Relaxed structures: TaWMo2

Films of TaWMo2 with (010) faces were cut to different thicknesses. Each has the bulk's composition, and bare surfaces. Indices refer to the conventional cell of the ordered crystal (Cmm2). The in-plane lattice was held at the bulk's, and all atoms relaxed.

TaWMo2 (Cmm2), relaxed in PBE:
{"group": "Cmm2", "cell": {"a": 3.197, "b": 4.555, "c": 9.014}, "sites": [["Mo", "2a", 0, 0, 0.0059], ["Mo", "2b", 0, 0.5, 0.2491], ["Ta", "2b", 0, 0.5, 0.7511], ["W", "2a", 0, 0, 0.4939]]}

The (010) surface of TaWMo2 (Cmm2), 4.6 Å film, relaxed in PBE:
8
Lattice="3.1967 0 0 0 9.0137 0 0 0 15.2777" pbc="T T F"
Ta 0 6.771 6.447
W 1.598 4.546 6.634
Mo 1.598 8.962 6.645
Mo 0 2.255 6.675
Mo 1.598 2.255 8.603
W 0 4.546 8.644
Mo 0 8.962 8.633
Ta 1.598 6.771 8.831

The (010) surface of TaWMo2 (Cmm2), 6.8 Å film, relaxed in PBE:
12
Lattice="3.1967 0 0 0 9.0137 0 0 0 17.5554" pbc="T T F"
Ta 0 6.765 6.443
Mo 1.598 0.047 6.591
Mo 0 2.248 6.631
W 1.598 4.458 6.596
Mo 0 0.005 8.778
Mo 1.598 2.244 8.778
W 0 4.5 8.778
Ta 1.598 6.775 8.778
Mo 0 2.248 10.924
Mo 1.598 0.047 10.964
W 1.598 4.458 10.959
Ta 0 6.765 11.112

The (010) surface of TaWMo2 (Cmm2), 9.1 Å film, relaxed in PBE:
16
Lattice="3.1967 0 0 0 9.0137 0 0 0 19.8331" pbc="T T F"
Ta 0 6.759 6.434
Mo 1.598 0.043 6.607
Mo 0 2.262 6.624
W 1.598 4.456 6.6
Ta 1.598 6.77 8.742
Mo 0 0.024 8.766
Mo 1.598 2.247 8.788
W 0 4.48 8.776
Mo 0 2.247 11.045
Mo 1.598 0.024 11.067
W 1.598 4.48 11.057
Ta 0 6.77 11.091
Mo 0 0.043 13.226
Mo 1.598 2.262 13.209
W 0 4.456 13.233
Ta 1.598 6.759 13.399

The (010) surface of TaWMo2 (Cmm2), 11.4 Å film, relaxed in PBE:
20
Lattice="3.1967 0 0 0 9.0137 0 0 0 22.1108" pbc="T T F"
Ta 0 6.756 6.448
Mo 1.598 0.05 6.618
Mo 0 2.261 6.628
W 1.598 4.448 6.606
Mo 0 0.03 8.765
Mo 1.598 2.249 8.787
W 0 4.474 8.782
Ta 1.598 6.769 8.751
Mo 1.598 0.053 11.055
Mo 0 2.24 11.055
W 1.598 4.456 11.055
Ta 0 6.778 11.055
Mo 0 0.03 13.345
Mo 1.598 2.249 13.323
W 0 4.474 13.328
Ta 1.598 6.769 13.36
Mo 1.598 0.05 15.493
Mo 0 2.261 15.483
W 1.598 4.448 15.505
Ta 0 6.756 15.663
